Relaxed structures: Zn2SnSiO6

Biaxial strain was applied to Zn2SnSiO6 in the (0001) plane. Positive strain is tensile. The atoms and the rest of the lattice relaxed, so that the only stress is the imposed one.

Zn2SnSiO6 (R3), -1.2% biaxial strain in the (0001) plane, relaxed in PBEsol (VASP):
{"group": "R3", "cell": {"a": 5.017, "c": 13.811}, "sites": [["O", "9b", 0.0164, 0.3825, 0.5783], ["O", "9b", 0.0552, 0.6733, 0.4245], ["Si", "3a", 0, 0, 0.844], ["Sn", "3a", 0, 0, 0.1512], ["Zn", "3a", 0, 0, 0.3647], ["Zn", "3a", 0, 0, 0.6316]]}

Zn2SnSiO6 (R3), +1.2% biaxial strain in the (0001) plane, relaxed in PBEsol (VASP):
{"group": "R3", "cell": {"a": 5.139, "c": 13.569}, "sites": [["O", "9b", 0.0028, 0.7209, 0.2432], ["O", "9b", 0.0494, 0.3514, 0.7556], ["Si", "3a", 0, 0, 0.1561], ["Sn", "3a", 0, 0, 0.8484], ["Zn", "3a", 0, 0, 0.3707], ["Zn", "3a", 0, 0, 0.6285]]}

Zn2SnSiO6 (R3), +2.4% biaxial strain in the (0001) plane, relaxed in PBEsol (VASP):
{"group": "R3", "cell": {"a": 5.2, "c": 13.466}, "sites": [["O", "9b", 0.0013, 0.7204, 0.2437], ["O", "9b", 0.0492, 0.3524, 0.7562], ["Si", "3a", 0, 0, 0.1563], ["Sn", "3a", 0, 0, 0.848], ["Zn", "3a", 0, 0, 0.3715], ["Zn", "3a", 0, 0, 0.6243]]}

Zn2SnSiO6 (R3), +2.4% biaxial strain in the (0001) plane, other dimensions held, relaxed in PBEsol (VASP):
{"group": "R3", "cell": {"a": 5.2, "c": 13.685}, "sites": [["O", "9b", 0.0483, 0.354, 0.7579], ["O", "9b", 0.0532, 0.6675, 0.9105], ["Si", "3a", 0, 0, 0.1571], ["Sn", "3a", 0, 0, 0.8463], ["Zn", "3a", 0, 0, 0.3707], ["Zn", "3a", 0, 0, 0.6207]]}
